Relaxed structures: V2Al3

Films of V2Al3 were cut with (100) or (110) faces. Each has the bulk's composition, and bare surfaces. Indices refer to the conventional cell of the ordered crystal (P4/m). On the cubic axes of the simpler crystal in which Al and V aren't told apart, (100) is of the type {310} and (110) is of the type {210}. The in-plane lattice was held at the bulk's, and all atoms relaxed.

V2Al3 (P4/m), relaxed in r2SCAN+rVV10:
{"group": "P4/m", "cell": {"a": 6.03, "c": 3.902}, "sites": [["Al", "1a", 0, 0, 0], ["Al", "1d", 0.5, 0.5, 0.5], ["Al", "4k", 0.1016, 0.6888, 0.5], ["V", "4j", 0.1994, 0.3833, 0]]}

The (100) surface of V2Al3 (P4/m), 9.0 Å film, relaxed in r2SCAN:
15
Lattice="6.0407 0 0 0 3.9059 0 0 0 21.4186" pbc="T T F"
V 2.537 0 6.833
Al 4.167 1.953 7.108
Al 6.001 0 7.471
Al 1.804 1.953 8.264
V 3.666 0 8.951
Al 5.417 1.953 9.551
V 1.165 0 9.948
Al 3.02 1.953 10.709
V 4.876 0 11.47
Al 0.624 1.953 11.867
V 2.375 0 12.468
Al 4.237 1.953 13.155
Al 0.039 0 13.948
Al 1.874 1.953 14.311
V 3.504 0 14.586

The (100) surface of V2Al3 (P4/m), 9.0 Å film, relaxed in PBEsol:
15
Lattice="6.0167 0 0 0 3.9035 0 0 0 21.4186" pbc="T T F"
V 2.523 0 6.878
Al 4.145 1.952 7.112
Al 5.963 0 7.475
Al 1.788 1.952 8.285
V 3.645 0 8.971
Al 5.39 1.952 9.559
V 1.152 0 9.949
Al 3.008 1.952 10.709
V 4.865 0 11.47
Al 0.627 1.952 11.86
V 2.372 0 12.448
Al 4.228 1.952 13.133
Al 0.054 0 13.944
Al 1.872 1.952 14.307
V 3.494 0 14.541

The (100) surface of V2Al3 (P4/m), 9.0 Å film, relaxed in r2SCAN+rVV10:
15
Lattice="6.0301 0 0 0 3.9021 0 0 0 21.4186" pbc="T T F"
V 2.532 0 6.836
Al 4.161 1.951 7.108
Al 5.99 0 7.473
Al 1.801 1.951 8.268
V 3.661 0 8.956
Al 5.407 1.951 9.552
V 1.163 0 9.951
Al 3.015 1.951 10.709
V 4.867 0 11.468
Al 0.623 1.951 11.867
V 2.37 0 12.463
Al 4.229 1.951 13.151
Al 0.04 0 13.945
Al 1.869 1.951 14.311
V 3.498 0 14.583

The (110) surface of V2Al3 (P4/m), 8.5 Å film, relaxed in r2SCAN:
20
Lattice="3.9059 0 0 0 8.5429 0 0 0 20.804" pbc="T T F"
Al 1.953 5.394 6.498
V 0 0.777 6.819
Al 1.953 2.549 7.224
V 0 6.895 7.657
Al 0 4.25 8.049
Al 1.953 0.032 8.332
V 0 1.76 9.038
Al 1.953 6.006 9.158
Al 1.953 3.366 9.934
V 0 7.757 10.072
V 0 5.057 10.732
Al 1.953 0.906 10.87
Al 1.953 6.808 11.646
V 0 2.512 11.766
Al 1.953 4.239 12.472
Al 0 0.021 12.755
V 0 5.919 13.147
Al 1.953 1.723 13.58
V 0 3.494 13.985
Al 1.953 7.421 14.306

The (110) surface of V2Al3 (P4/m), 8.5 Å film, relaxed in PBEsol:
20
Lattice="3.9035 0 0 0 8.509 0 0 0 20.804" pbc="T T F"
Al 1.952 5.41 6.489
V 0 0.744 6.859
Al 1.952 2.512 7.218
V 0 6.863 7.687
Al 0 4.226 8.043
Al 1.952 0.025 8.35
V 0 1.751 9.053
Al 1.952 5.98 9.165
Al 1.952 3.351 9.931
V 0 7.727 10.076
V 0 5.036 10.728
Al 1.952 0.903 10.873
Al 1.952 6.784 11.639
V 0 2.503 11.751
Al 1.952 4.23 12.454
Al 0 0.029 12.761
V 0 5.9 13.117
Al 1.952 1.742 13.586
V 0 3.51 13.945
Al 1.952 7.354 14.315

The (110) surface of V2Al3 (P4/m), 8.5 Å film, relaxed in r2SCAN+rVV10:
20
Lattice="3.9021 0 0 0 8.5279 0 0 0 20.804" pbc="T T F"
Al 1.951 5.395 6.497
V 0 0.773 6.817
Al 1.951 2.544 7.221
V 0 6.89 7.664
Al 0 4.245 8.05
Al 1.951 0.036 8.337
V 0 1.755 9.04
Al 1.951 5.997 9.159
Al 1.951 3.359 9.932
V 0 7.744 10.077
V 0 5.048 10.727
Al 1.951 0.905 10.872
Al 1.951 6.795 11.645
V 0 2.509 11.764
Al 1.951 4.228 12.467
Al 0 0.019 12.754
V 0 5.902 13.14
Al 1.951 1.72 13.583
V 0 3.491 13.987
Al 1.951 7.397 14.307
